Relaxed structures: In6AlP7

One point defect at a time was put into In6AlP7: P vacancy (site 4 of 4); In vacancy (site 3 of 3). The perfect cell has 28 atoms. Its lattice was held, and the atoms relaxed.

In6AlP7 (Cm), relaxed in r2SCAN (VASP):
{"group": "Cm", "cell": {"a": 7.148, "b": 28.927, "c": 4.129, "beta": 125.28}, "sites": [["Al", "2a", 0.0037, 0.5, 0.0038], ["In", "4b", 0.0016, 0.0682, 0.0018], ["In", "4b", 0.4983, 0.2858, 0.998], ["In", "4b", 0.4992, 0.1401, 0.9991], ["P", "2a", 0.284, 0, 0.2841], ["P", "4b", 0.2428, 0.4337, 0.243], ["P", "4b", 0.2445, 0.1414, 0.2445], ["P", "4b", 0.2448, 0.2869, 0.2446]]}

In6AlP7 (Cm), relaxed in PBEsol (VASP):
{"group": "Cm", "cell": {"a": 7.121, "b": 28.811, "c": 4.115, "beta": 125.31}, "sites": [["Al", "2a", 0.497, 0, 0.9968], ["In", "4b", 0.0008, 0.3599, 0.0009], ["In", "4b", 0.0017, 0.2142, 0.0019], ["In", "4b", 0.4985, 0.4318, 0.9984], ["P", "2a", 0.217, 0.5, 0.7168], ["P", "4b", 0.2551, 0.2131, 0.7553], ["P", "4b", 0.2552, 0.3585, 0.7553], ["P", "4b", 0.2566, 0.0665, 0.7564]]}

A neutral P vacancy (site 4 of 4) in In6AlP7 (Cm), 28-atom cell, spin-polarized, relaxed in r2SCAN (VASP):
27
Lattice="-4.1287 0 -5.8355 -4.1287 0 5.8355 -2.0644 14.4636 -2.9177" pbc="T T T"
P -4.131 4.093 -4.434
P -4.135 8.327 -4.423
P -8.215 12.551 -4.414
P -4.168 12.569 -4.413
P -4.13 0 -4.262
Al -2.227 0 -2.86
In -6.19 4.066 -2.927
In -6.194 8.399 -2.917
Al -6.025 0 -2.85
In -6.192 12.923 -2.756
P -6.151 1.912 -1.497
P -2.104 1.894 -1.495
P -2.07 6.136 -1.505
P -6.187 6.217 -1.508
P -2.066 10.37 -1.517
P -6.192 10.593 -1.505
In -8.257 1.99 -0.051
In -4.129 6.065 0.001
In -8.259 6.209 -0.026
In -8.264 10.444 -0.019
In -4.126 10.398 -0.01
In -4.128 1.54 0.162
P -4.127 3.87 1.412
P -4.123 8.247 1.409
In -6.199 4.02 2.899
In -6.195 8.254 2.892
In -6.193 12.473 2.867

A neutral P vacancy (site 4 of 4) in In6AlP7 (Cm), 28-atom cell, spin-polarized, relaxed in PBEsol (VASP):
27
Lattice="-4.1154 0 -5.8109 -4.1154 0 5.8109 -2.0577 14.4055 -2.9055" pbc="T T T"
P -4.117 4.076 -4.415
P -4.121 8.294 -4.401
P -8.184 12.499 -4.393
P -4.161 12.517 -4.39
P -4.117 0 -4.255
Al -6.039 0 -2.866
Al -2.195 0 -2.87
In -6.168 4.052 -2.911
In -6.173 8.369 -2.9
In -6.175 12.875 -2.736
P -6.126 1.906 -1.488
P -2.103 1.888 -1.484
P -2.063 6.112 -1.496
P -6.165 6.195 -1.499
P -2.06 10.33 -1.509
P -6.17 10.556 -1.496
In -8.23 1.984 -0.057
In -4.115 6.037 0.006
In -8.231 6.184 -0.024
In -8.238 10.401 -0.018
In -4.11 10.353 -0.005
In -4.117 1.531 0.17
P -4.113 3.85 1.409
P -4.107 8.21 1.406
In -6.172 12.422 2.848
In -6.18 4.005 2.888
In -6.174 8.221 2.882

A neutral In vacancy (site 3 of 3) in In6AlP7 (Cm), 28-atom cell, relaxed in r2SCAN (VASP):
27
Lattice="-4.1287 0 -5.8355 -4.1287 0 5.8355 -2.0644 14.4636 -2.9177" pbc="T T T"
In -4.125 1.999 -5.821
Al -4.126 14.434 -5.819
Al -8.255 14.462 -5.819
P -4.129 4.141 -4.423
P -8.258 12.514 -4.437
P -4.127 12.495 -4.438
P -4.253 8.31 -4.277
P -4.126 0.002 -4.194
In -2.063 4.081 -2.914
In -6.194 4.21 -2.873
In -6.192 12.328 -2.885
In -2.065 12.466 -2.913
P -6.195 6.43 -1.578
P -6.193 10.099 -1.604
P -2.06 1.915 -1.515
P -6.194 1.967 -1.528
P -2.065 6.183 -1.465
P -2.065 10.363 -1.468
P -6.191 14.405 -1.288
In -4.13 1.959 0.011
In -8.224 6.3 -0.002
In -4.166 6.289 -0.005
In -8.214 10.314 -0.013
In -4.173 10.32 -0.012
P -4.128 4.116 1.408
P -4.009 8.306 1.558
In -6.196 8.277 2.883

A neutral In vacancy (site 3 of 3) in In6AlP7 (Cm), 28-atom cell, relaxed in PBEsol (VASP):
27
Lattice="-4.1154 0 -5.8109 -4.1154 0 5.8109 -2.0577 14.4055 -2.9055" pbc="T T T"
In -4.11 2.004 -5.795
Al -4.113 14.363 -5.793
P -4.113 4.152 -4.408
P -8.23 12.442 -4.417
P -4.115 12.412 -4.415
P -4.113 0.004 -4.182
P -4.306 8.271 -4.205
Al -6.173 0.004 -2.886
In -2.056 4.071 -2.9
In -6.176 4.266 -2.859
In -6.173 12.212 -2.86
In -2.058 12.406 -2.897
P -6.174 6.557 -1.623
P -6.173 9.924 -1.63
P -2.054 1.91 -1.505
P -6.175 1.999 -1.529
P -2.057 6.167 -1.453
P -2.058 10.307 -1.456
P -6.172 14.316 -1.295
In -4.12 1.945 0.015
In -8.179 6.305 -0.01
In -4.168 6.29 -0.011
In -8.175 10.238 -0.011
In -4.172 10.251 -0.01
P -4.117 4.117 1.395
P -3.93 8.269 1.603
In -6.175 8.24 2.848
